Relaxed structures: Sc6Au5Ag

Films of Sc6Au5Ag with (010) faces were cut to different thicknesses. Each has the bulk's composition, and bare surfaces. Indices refer to the conventional cell of the ordered crystal (Cmmm). On the cubic axes of the simpler crystal in which Ag and Au aren't told apart, (010) is of the type {110}. The in-plane lattice was held at the bulk's, and all atoms relaxed.

Sc6Au5Ag (Cmmm), relaxed in PBEsol:
{"group": "Cmmm", "cell": {"a": 4.745, "b": 14.333, "c": 6.698}, "sites": [["Ag", "2b", 0, 0.5, 0], ["Au", "2c", 0, 0.5, 0.5], ["Au", "4i", 0, 0.1548, 0], ["Au", "4j", 0, 0.1708, 0.5], ["Sc", "4k", 0, 0, 0.2569], ["Sc", "8n", 0, 0.3317, 0.2482]]}

The (010) surface of Sc6Au5Ag (Cmmm), 7.2 Å film, relaxed in r2SCAN:
12
Lattice="6.7462 0 0 0 4.7806 0 0 0 17.8966" pbc="T T F"
Sc 1.695 0 6.528
Sc 5.052 0 6.528
Au 3.373 2.39 6.692
Au 0 2.39 6.798
Ag 0 0 8.948
Au 3.373 0 8.948
Sc 1.715 2.39 8.948
Sc 5.031 2.39 8.948
Au 0 2.39 11.099
Au 3.373 2.39 11.204
Sc 1.695 0 11.369
Sc 5.052 0 11.369

The (010) surface of Sc6Au5Ag (Cmmm), 7.2 Å film, relaxed in PBEsol:
12
Lattice="6.6984 0 0 0 4.7448 0 0 0 17.8966" pbc="T T F"
Sc 1.683 0 6.541
Sc 5.015 0 6.541
Au 3.349 2.372 6.722
Au 0 2.372 6.814
Ag 0 0 8.948
Au 3.349 0 8.948
Sc 1.7 2.372 8.948
Sc 4.998 2.372 8.948
Au 0 2.372 11.083
Au 3.349 2.372 11.175
Sc 1.683 0 11.356
Sc 5.015 0 11.356

The (010) surface of Sc6Au5Ag (Cmmm), 14.3 Å film, relaxed in r2SCAN:
24
Lattice="6.7462 0 0 0 4.7806 0 0 0 25.0631" pbc="T T F"
Sc 1.699 0 6.437
Sc 5.047 0 6.437
Au 3.373 2.39 6.664
Au 0 2.39 6.789
Ag 0 0 8.823
Au 3.373 0 8.763
Sc 1.732 2.39 8.944
Sc 5.014 2.39 8.944
Au 0 2.39 11.242
Sc 1.688 0 11.307
Sc 5.059 0 11.307
Au 3.373 2.39 11.48
Au 3.373 0 13.583
Au 0 0 13.821
Sc 1.688 2.39 13.756
Sc 5.059 2.39 13.756
Sc 1.732 0 16.119
Sc 5.014 0 16.119
Ag 0 2.39 16.24
Au 3.373 2.39 16.3
Au 0 0 18.274
Au 3.373 0 18.399
Sc 1.699 2.39 18.626
Sc 5.047 2.39 18.626

The (010) surface of Sc6Au5Ag (Cmmm), 14.3 Å film, relaxed in PBEsol:
24
Lattice="6.6984 0 0 0 4.7448 0 0 0 25.0631" pbc="T T F"
Sc 1.687 0 6.468
Sc 5.011 0 6.468
Au 3.349 2.372 6.734
Au 0 2.372 6.84
Ag 0 0 8.806
Au 3.349 0 8.761
Sc 1.711 2.372 8.992
Sc 4.988 2.372 8.992
Sc 1.679 0 11.294
Sc 5.019 0 11.294
Au 0 2.372 11.37
Au 3.349 2.372 11.492
Au 3.349 0 13.571
Au 0 0 13.693
Sc 1.679 2.372 13.769
Sc 5.019 2.372 13.769
Sc 1.711 0 16.071
Sc 4.988 0 16.071
Ag 0 2.372 16.257
Au 3.349 2.372 16.302
Au 0 0 18.223
Au 3.349 0 18.329
Sc 1.687 2.372 18.595
Sc 5.011 2.372 18.595

The (010) surface of Sc6Au5Ag (Cmmm), 21.5 Å film, relaxed in r2SCAN:
36
Lattice="6.7462 0 0 0 4.7806 0 0 0 32.2296" pbc="T T F"
Sc 1.696 0 6.401
Sc 5.05 0 6.401
Au 3.373 2.39 6.617
Au 0 2.39 6.744
Au 3.373 0 8.715
Ag 0 0 8.809
Sc 1.735 2.39 8.896
Sc 5.011 2.39 8.896
Au 0 2.39 11.149
Sc 1.689 0 11.283
Sc 5.057 0 11.283
Au 3.373 2.39 11.431
Au 3.373 0 13.607
Sc 1.673 2.39 13.689
Sc 5.073 2.39 13.689
Au 0 0 13.858
Sc 1.735 0 16.115
Sc 5.011 0 16.115
Ag 0 2.39 16.115
Au 3.373 2.39 16.115
Au 0 0 18.372
Sc 1.673 2.39 18.541
Sc 5.073 2.39 18.541
Au 3.373 0 18.622
Au 3.373 2.39 20.798
Sc 1.689 0 20.946
Sc 5.057 0 20.946
Au 0 2.39 21.081
Sc 1.735 2.39 23.334
Sc 5.011 2.39 23.334
Ag 0 0 23.421
Au 3.373 0 23.514
Au 0 2.39 25.485
Au 3.373 2.39 25.612
Sc 1.696 0 25.828
Sc 5.05 0 25.828

The (010) surface of Sc6Au5Ag (Cmmm), 21.5 Å film, relaxed in PBEsol:
36
Lattice="6.6984 0 0 0 4.7448 0 0 0 32.2296" pbc="T T F"
Sc 1.683 0 6.49
Sc 5.015 0 6.49
Au 3.349 2.372 6.731
Au 0 2.372 6.844
Au 3.349 0 8.788
Ag 0 0 8.862
Sc 1.716 2.372 8.985
Sc 4.982 2.372 8.985
Sc 1.679 0 11.33
Sc 5.019 0 11.33
Au 0 2.372 11.262
Au 3.349 2.372 11.469
Au 3.349 0 13.65
Sc 1.665 2.372 13.723
Sc 5.033 2.372 13.723
Au 0 0 13.827
Sc 1.713 0 16.115
Sc 4.985 0 16.115
Ag 0 2.372 16.115
Au 3.349 2.372 16.115
Au 0 0 18.402
Sc 1.665 2.372 18.507
Sc 5.033 2.372 18.507
Au 3.349 0 18.58
Au 3.349 2.372 20.761
Sc 1.679 0 20.9
Sc 5.019 0 20.9
Au 0 2.372 20.968
Sc 1.716 2.372 23.245
Sc 4.982 2.372 23.245
Ag 0 0 23.368
Au 3.349 0 23.442
Au 0 2.372 25.386
Au 3.349 2.372 25.498
Sc 1.683 0 25.739
Sc 5.015 0 25.739
